Relaxed structures: BaScAuTe3

In BaScAuTe3, every Sc atom was replaced by Y, Sb or La. Each began in the structure of BaScAuTe3, and the atoms and the lattice relaxed within its symmetry.

BaYAuTe3 (P21/m), relaxed in r2SCAN (VASP):
{"group": "P2_1/m", "cell": {"a": 9.191, "b": 4.482, "c": 10.112, "beta": 105.02}, "sites": [["Au", "2e", 0.084, 0.75, 0.585], ["Ba", "2e", 0.1956, 0.75, 0.2538], ["Te", "2e", 0.1011, 0.75, 0.8682], ["Te", "2e", 0.2495, 0.25, 0.5278], ["Te", "2e", 0.4428, 0.25, 0.157], ["Y", "2e", 0.3222, 0.25, 0.8382]]}

BaLaAuTe3 (P21/m), relaxed in r2SCAN (VASP) (doubtful: this method may have relaxed the cell to another structure than the given one):
{"group": "P2_1/m", "cell": {"a": 9.394, "b": 4.618, "c": 10.272, "beta": 102.15}, "sites": [["Au", "2e", 0.1332, 0.75, 0.6141], ["Ba", "2e", 0.1856, 0.75, 0.2545], ["La", "2e", 0.3256, 0.25, 0.8349], ["Te", "2e", 0.0936, 0.75, 0.8715], ["Te", "2e", 0.2323, 0.25, 0.5179], ["Te", "2e", 0.4302, 0.25, 0.1604]]}

BaYAuTe3 (P21/m), held on the lattice of BaScAuTe3, relaxed in PBEsol (our DFT code) (doubtful):
{"group": "P2_1/m", "cell": {"a": 8.536, "b": 4.316, "c": 10.033, "beta": 106.3}, "sites": [["Au", "2e", 0.0826, 0.75, 0.5998], ["Ba", "2e", 0.2227, 0.75, 0.2746], ["Te", "2e", 0.0758, 0.75, 0.8735], ["Te", "2e", 0.2669, 0.25, 0.5386], ["Te", "2e", 0.4437, 0.25, 0.1527], ["Y", "2e", 0.308, 0.25, 0.8406]]}

BaYAuTe3 (P21/m), held on the lattice of BaScAuTe3, relaxed in r2SCAN (VASP):
{"group": "P2_1/m", "cell": {"a": 8.867, "b": 4.392, "c": 10.061, "beta": 105.58}, "sites": [["Au", "2e", 0.0843, 0.75, 0.593], ["Ba", "2e", 0.2082, 0.75, 0.2632], ["Te", "2e", 0.0896, 0.75, 0.8714], ["Te", "2e", 0.2597, 0.25, 0.5324], ["Te", "2e", 0.4431, 0.25, 0.1553], ["Y", "2e", 0.3157, 0.25, 0.8393]]}
